Crystal record: YCuGa5 (P4/mmm)

YCuGa5 was built from YRuGa5 (P4/mmm) by replacing Ru by Cu.

Our DFT code relaxed the cell in r2SCAN, with our DFT code's soft PAW datasets, plane waves to 500 eV, Gaussian smearing of 0.1 eV. A copy was also relaxed with the hybrid HSE06 (our DFT code) and PBEsol (our DFT code).

Computing times, on virtual CPUs of a shared AMD EPYC server
Method | k-points | One run
r2SCAN (our DFT code) | 8×8×5 | 37 s on 1 CPU
PBEsol (our DFT code) | 8×8×5 | 26 s on 1 CPU
MS2 (VASP) | 8×8×5 | not given
HSE06 (our DFT code) | 7×7×4 | 41 s on 4 CPUs
One run is the wall time to compute the 7-atom cell from scratch, at fixed geometry with those k-points, plus any analysis of its bands, orbitals and charges, which differs between methods.

The resistivity is only the part that phonons cause in a perfect, ordered crystal, by the Boltzmann equation with harmonic phonons and no thermal expansion. In tests, half of 74 compounds measured 1.1 to 2 times r2SCAN's value, or 1.2 to 2.1 times PBEsol's, in part from their defects. A quarter measured more, carbides often several times as much, and a few about a third less than was computed. The mean over directions is the inverse of the mean conductivity, and is near a polycrystal's value. HSE06 tends to make a metal's bands too wide and its moments too large, so a GGA is often nearer to measurement.

Property | Method and value
Formation energy (eV/atom) | r2SCAN gives −0.338, HSE06 gives −0.353, PBEsol gives −0.361
Volume per atom (Å³) | r2SCAN gives 17.87, HSE06 gives 18.15, PBEsol gives 17.50
Resistivity from phonons at 300 K (mean over directions), in μΩ cm | r2SCAN gives 20.9, PBEsol gives 20.6
Bulk modulus (GPa) | HSE06 gives 74, PBEsol gives 81

It has no band gap in r2SCAN. It has none in HSE06 either.

At 0 K, r2SCAN finds no imaginary vibration in a supercell of 126 atoms, though the machine-learned potential MACE-MPA-0 finds it unstable, with imaginary vibration in a supercell of 56 atoms (down to 45i cm⁻¹).

The crystal is tetragonal (P4/mmm). Its primitive cell in POSCAR format:
YCuGa5
1.0
4.3145 0 0
0 4.3145 0
0 0 6.7206
Ga Y Cu
5 1 1
Direct
0.5 0.5 0
0 0.5 0.3039
0 0.5 0.6961
0.5 0 0.3039
0.5 0 0.6961
0 0 0
0 0 0.5